Crystal record: AgCuNiIn (P4/mmm)

AgCuNiIn was modelled from AgCu2Al (Cmmm; itself made from Ag by substitution) by replacing Al by In, then making a 1 + 1 superlattice of Cu and Ni (001) planes.

The DFT code relaxed the cell in PBE, with the DFT code's soft PAW datasets, plane waves to 420 eV, Gaussian smearing of 0.1 eV. A copy was also relaxed with the machine-learned potential MACE-MPA-0 and r2SCAN.

Computing times, on virtual CPUs of a shared Intel Xeon (Granite Rapids) server
Method | k-points | One run
PBE | 9×9×5 | 72 s on 1 CPU
r2SCAN | 9×9×5 | 74 s on 1 CPU
MACE-MPA-0 | n/a | under 1 s on 1 CPU
One run is the wall time to compute the 8-atom cell from scratch, at fixed geometry with those k-points, plus any analysis of its bands, orbitals and charges, which differs between methods.

A machine-learned potential finds that this structure, once disturbed, distorts and gains at least 7 meV per atom. The density of states is a broadened average over interpolated bands, and can be 20% or more from the value at the Fermi level itself. PBE: This metal's shear constants change too much with the k-mesh or smearing to give. The properties listed below are for a state with no moment on Ni.

Property | PBE | MACE-MPA-0 | r2SCAN
Formation energy (eV/atom) | 0.039 | 0.034 | 0.045
Volume per atom (Å³) | 15.40 | 15.32 | 14.83
Bulk modulus (GPa) | 112 | 106 | n/a
Density of states within 0.4 eV of E_F (states/eV per atom) | 0.48 | n/a | 0.45

It has no band gap in PBE.

At 0 K, PBE finds no imaginary vibration at the zone centre, though MACE-MPA-0 finds it unstable, with imaginary vibration in a supercell of 64 atoms (down to 51i cm⁻¹). In PBE it is unstable against its elements.

Tetragonal, P4/mmm (No. 123), with a = 4.107 Å, c = 7.306 Å
In 2g (0, 0, 0.237)
Ni 2f (0, 1/2, 0)
Cu 2e (0, 1/2, 1/2)
Ag 2h (1/2, 1/2, 0.249)